SnPtS2TeSe (C2/m)

This crystal was derived from SnPtS2Te2 (P2/m; itself made from PtS2 by substitution) by replacing 50% of the Te by Se in an ordered pattern.

Method
The geometry is from r2SCAN+D3(BJ) (our DFT code, 500 eV cutoff) under symmetry constraints. Single-point runs followed with the hybrid HSE06+D3(BJ) (VASP). Values from rVV10 (our DFT code) follow a separate relaxation.

Computing times, on virtual CPUs of a shared AMD EPYC server
Method | k-points | One run
r2SCAN+D3(BJ) (our DFT code) | 5×5×5 | 2.6 min on 1 CPU
r2SCAN+D3(BJ) (VASP) | 5×5×5 | not given
rVV10 (our DFT code) | 5×5×5 | 83 s on 1 CPU
SCAN+rVV10 (VASP) | 5×5×5 | not given
r2SCAN+rVV10 (VASP) | 5×5×5 | not given
HSE12s (our DFT code) | 3×3×3 | 85 s on 2 CPUs
HSE06+D3(BJ) (VASP) | 3×3×3 | not given
One run is the wall time to compute the 12-atom cell from scratch, at fixed geometry with those k-points, plus any analysis of its bands, orbitals and charges, which differs between methods.

Spin-orbit coupling is left out of the properties listed below, though the crystal holds Pt and Te. The formation energy's elemental references include the S8 molecule.

Properties
Property | r2SCAN+D3(BJ) | HSE06+D3(BJ) | rVV10
Band gap (eV) | 0.65 | 1.02 | 0.08
Formation energy (eV/atom) | −0.477 | n/a | −0.398
Volume per atom (Å³) | 24.13 | n/a | 24.62
Bulk modulus (GPa) | n/a | n/a | 39

In r2SCAN+D3(BJ) the gap is indirect; the valence edge is mainly Se p, S p and Te p.

Stability
At 0 K, r2SCAN+D3(BJ) finds no imaginary vibration at the zone centre.

Structure
The crystal is monoclinic (C2/m). Its primitive cell in POSCAR format:
SnPtS2TeSe
1.0
-5.9324 -3.7767 -0.1236
5.9324 -3.7767 0.1236
-0.5141 3.7767 6.4521
S Sn Te Se Pt
4 2 2 2 2
Direct
0.2614 0.0394 0.2978
0.7584 0.5364 0.2978
0.7416 0.9636 0.7022
0.2386 0.4606 0.7022
0.0053 0.0001 0.5055
0.4947 0.4999 0.4945
0.695 0.9612 0.1562
0.805 0.5388 0.8438
0.208 0.4558 0.1638
0.292 0.0442 0.8362
0.005 0.005 0
0.495 0.495 0